Magnetic moments of Y3ZrFe14B6 (P6/mmm)

The starting structure is that of Y2Co7B3 (P6/mmm), with Co replaced by Fe, and the Y on one of its sites replaced by Zr.

Method
VASP relaxed the atoms and the lattice in PBE, with PBE PAW potentials (B, Fe_pv, Y_sv, Zr_sv), a 520 eV cutoff, Gaussian smearing of 0.1 eV and 6×6×2 k-points along the computed cell's own vectors. The spins are collinear and spin–orbit coupling is left out, so no moment has an orbital part. An atom's moment is the part within a sphere round it, so the atoms' moments needn't add up to the cell's. In a test, such moments on V to Ni lay typically 0.2 to 0.4 μB from measured ordered moments. In a test, a search of spin orders like the one below ended with antiparallel spins for three in four known antiferromagnets, and with parallel ones for seven in eight ferromagnets.

Computing times, on virtual CPUs of a shared Intel Xeon server
Method | k-points | Work | Runs | Total CPU time
PBE (VASP) | 6×6×2 | 1 cell of 24 atoms, relaxed | 5 | 6.5 h
A total includes any relaxation, mostly from another method's geometry, and further runs for band edges, spin states, other properties or references, whose cells and meshes can differ.

The PBE formation energy is against the pure elements, each relaxed by the same method, and has no fitted corrections. In a test on known compounds, such values lay typically 0.05 eV per atom from measured enthalpies, and over 0.18 in one case of ten. It doesn't show whether the crystal is stable against other compounds.

Structure
The crystal is hexagonal, P6/mmm (No. 191), with a = 4.999 Å, c = 13.200 Å. These and the sites are of the conventional cell, and the computed one has 24 atoms.

Element | Site | Position | Spin moment in PBE (μB)
B | 2d | 1/3, 2/3, 1/2 | −0.09
B | 4h | 1/3, 2/3, 0.2659 | −0.10
Fe | 2c | 1/3, 2/3, 0 | 2.34
Fe | 6i | 0, 1/2, 0.1506 | 1.84
Fe | 6i | 0, 1/2, 0.3824 | 1.39
Y | 1b | 0, 0, 1/2 | −0.26
Y | 2e | 0, 0, 0.2616 | −0.29
Zr | 1a | 0, 0, 0 | −0.39

Results
Property | Method and value
Net spin moment of the 24-atom cell | PBE gives 21.42 μB
Formation energy | PBE gives −0.300 eV/atom
Volume | PBE gives 11.90 Å³ per atom

In PBE the state given has antiparallel spins that don't cancel, and no gap or one of under 0.1 eV. Its spins started with sizes of 3 μB on Fe. The crystal was first relaxed from a start with parallel spins, and two other patterns of signs were then tried at that geometry. The first state is the one given. The nearest other had antiparallel spins that don't cancel, with a net moment of 14.98 μB for this cell, and lay 6 meV per atom of Fe above it. So small a difference leaves the true order open. The relaxation kept the symmetry of the atoms and their starting spins. Any distortions of under 0.02 Å were then averaged out.